Computed properties of In4AlAsP3Sb (P1)

In4AlAsP3Sb was derived from In4AlP4Sb (I-4; itself made from InP by substitution) by replacing 25% of the P by As in an ordered pattern.

The geometry is from PBEsol (Quantum ESPRESSO, 50 Ry cutoff). Values from the machine-learned potential PET-OMAD-S follow a separate relaxation.

Computing times, on virtual CPUs of a shared server
Method | k-points | One run
PBEsol (Quantum ESPRESSO) | 5×5×5 | 3.7 min on 8 CPUs
PET-OMAD-S | n/a | under 1 s on 1 CPU
One run is the wall time to compute the 10-atom cell from scratch, at fixed geometry with those k-points, plus any analysis of its bands, orbitals and charges, which differs between methods.

The formation energy's elemental references include orthorhombic P.

{"space_group": "P1 (No. 1)", "abc_angstrom": [5.951, 7.266, 7.286], "angles": [80.45, 66.01, 65.89], "sites": [["Al", "1a", 0.9878, 0.0022, 0.0074], ["As", "1a", 0.4198, 0.9098, 0.7191], ["P", "1a", 0.6675, 0.2816, 0.9115], ["P", "1a", 0.8596, 0.7179, 0.0923], ["P", "1a", 0.0489, 0.0934, 0.2791], ["In", "1a", 0.6371, 0.1819, 0.6058], ["In", "1a", 0.7713, 0.602, 0.8242], ["In", "1a", 0.1937, 0.3927, 0.1766], ["In", "1a", 0.4121, 0.821, 0.385], ["Sb", "1a", 0.252, 0.4975, 0.4989]]}

Property | PBEsol | PET-OMAD-S
Band gap (eV) | 0.54 | n/a
Formation energy (eV/atom) | −0.221 | −0.218
Volume per atom (Å³) | 26.27 | 26.31
Bulk modulus (GPa) | n/a | 59
Harmonic-mean electron mass (m_e) | 0.046 | n/a
Harmonic-mean hole mass (m_e) | 0.11 | n/a

In PBEsol the gap is direct; the conduction edge is mainly In s and P s. The tight-binding model GFN1-xTB has no result, as it failed a test of convergence.

At 0 K, PET-OMAD-S finds no imaginary vibration in a supercell of 80 atoms.